Computed properties of Sn2InN (R3m)

This crystal was built from Hf2InN (R3m) by replacing Hf by Sn.

We optimised the atoms and lattice with plane-wave r2SCAN in our DFT code, keeping the symmetry. We then ran RPA@r2SCAN (VASP) on the result. For comparison we relaxed it with the hybrid HSE06 (our DFT code) and PBEsol (our DFT code).

Computing times, on virtual CPUs of a shared AMD EPYC server
Method | k-points | One run
r2SCAN (our DFT code) | 14×14×14 | 2.3 min on 1 CPU
r2SCAN (VASP) | 14×14×14 | not given
PBEsol (our DFT code) | 14×14×14 | 87 s on 1 CPU
LAK (VASP) | 14×14×14 | not given
MS-B86bl (VASP) | 14×14×14 | not given
HSE06 (our DFT code) | 11×11×11 | 77 s on 8 CPUs
RPA@r2SCAN (VASP) | n/a | not given
One run is the wall time to compute the 4-atom cell from scratch, at fixed geometry with those k-points, plus any analysis of its bands, orbitals and charges, which differs between methods. The RPA's time for a cell covers about twenty starts of its program, on the primitive cell and several k-meshes, which count as one run.

A machine-learned potential finds that this structure, once disturbed, distorts and gains at least 163 meV per atom. The RPA's numerical error is about 5 meV per atom in a crystal with a clear gap and 15 in one without, or at times three times that, so it doesn't resolve smaller differences. The Fermi velocity is from interpolated bands, which at times puts it 10 to 20% too low. HSE06 tends to make a metal's bands too wide and its moments too large, so a GGA is often nearer to measurement. The density of states is a broadened average over interpolated bands, and can be 20% or more from the value at the Fermi level itself.

The crystal is trigonal (R3m). Its primitive cell in POSCAR format:
Sn2InN
1.0
3.3115 0 0
-1.6557 -2.8678 0
0 1.9119 -8.8928
N In Sn
1 1 2
Direct
0.6279 0.2558 0.8837
0.4386 0.8772 0.3158
0.9992 0.9985 0.9977
0.2111 0.4222 0.6333

At 0 K, r2SCAN finds it unstable, with imaginary vibration at the zone centre (down to 49i cm⁻¹). In r2SCAN it is unstable against its elements.

Property | r2SCAN | HSE06 | PBEsol | RPA@r2SCAN
Formation energy (eV/atom) | 0.325 | 0.389 | 0.202 | 0.303
Volume per atom (Å³) | 21.11 | 21.04 | 20.37 | n/a
Density of states at E_F (states/eV per atom) | 0.36 | 0.32 | 0.38 | n/a
Highest phonon at Γ (cm⁻¹) | 406 | 375 | 291 | n/a
Mean Fermi velocity (10⁵ m/s) | 8.6 | 9.3 | 8.3 | n/a

It has no band gap in r2SCAN. It has none in HSE06 either.